Relaxed structures: BaLa2ZnS5

In BaLa2ZnS5, every Zn atom was replaced by Mg, Ca, Cu or Cd. Each began in the structure of BaLa2ZnS5, and the atoms and the lattice relaxed within its symmetry.

BaLa2ZnS5 (I4/mcm), relaxed in r2SCAN (VASP):
{"group": "I4/mcm", "cell": {"a": 8.001, "c": 13.672}, "sites": [["Ba", "4a", 0, 0, 0.25], ["La", "8h", 0.1632, 0.3368, 0.5], ["S", "4c", 0, 0, 0], ["S", "16l", 0.1496, 0.3504, 0.1366], ["Zn", "4b", 0, 0.5, 0.25]]}

BaLa2MgS5 (I4/mcm), relaxed in PBEsol (VASP):
{"group": "I4/mcm", "cell": {"a": 7.894, "c": 13.845}, "sites": [["Ba", "4a", 0, 0, 0.25], ["La", "8h", 0.1606, 0.3394, 0.5], ["Mg", "4b", 0, 0.5, 0.25], ["S", "4c", 0, 0, 0], ["S", "16l", 0.1541, 0.3459, 0.1338]]}

BaLa2CaS5 (I4/mcm), unstable to distortion according to a learned potential, relaxed in PBEsol (VASP):
{"group": "I4/mcm", "cell": {"a": 7.929, "c": 14.615}, "sites": [["Ba", "4a", 0, 0, 0.25], ["Ca", "4b", 0, 0.5, 0.25], ["La", "8h", 0.1587, 0.3413, 0.5], ["S", "4c", 0, 0, 0], ["S", "16l", 0.1617, 0.3383, 0.128]]}

BaLa2CuS5 (I4/mcm), relaxed in PBEsol (VASP):
{"group": "I4/mcm", "cell": {"a": 7.815, "c": 13.384}, "sites": [["Ba", "4a", 0, 0, 0.25], ["Cu", "4b", 0, 0.5, 0.25], ["La", "8h", 0.1601, 0.3399, 0.5], ["S", "4c", 0, 0, 0], ["S", "16l", 0.1488, 0.3512, 0.1366]]}

BaLa2CdS5 (I4/mcm), relaxed in PBEsol (VASP):
{"group": "I4/mcm", "cell": {"a": 7.907, "c": 14.134}, "sites": [["Ba", "4a", 0, 0, 0.25], ["Cd", "4b", 0, 0.5, 0.25], ["La", "8h", 0.1597, 0.3403, 0.5], ["S", "4c", 0, 0, 0], ["S", "16l", 0.1577, 0.3423, 0.1306]]}

BaLa2CdS5 (I4/mcm), held on the lattice of BaLa2ZnS5, relaxed in r2SCAN (VASP):
{"group": "I4/mcm", "cell": {"a": 8.001, "c": 13.672}, "sites": [["Ba", "4a", 0, 0, 0.25], ["Cd", "4b", 0, 0.5, 0.25], ["La", "8h", 0.1579, 0.3421, 0.5], ["S", "4c", 0, 0, 0], ["S", "16l", 0.1594, 0.3406, 0.132]]}

BaLa2CdS5 (I4/mcm), held on the lattice of BaLa2ZnS5, relaxed in PBEsol (VASP):
{"group": "I4/mcm", "cell": {"a": 7.876, "c": 13.513}, "sites": [["Ba", "4a", 0, 0, 0.25], ["Cd", "4b", 0, 0.5, 0.25], ["La", "8h", 0.1555, 0.3445, 0.5], ["S", "4c", 0, 0, 0], ["S", "16l", 0.1612, 0.3388, 0.1321]]}
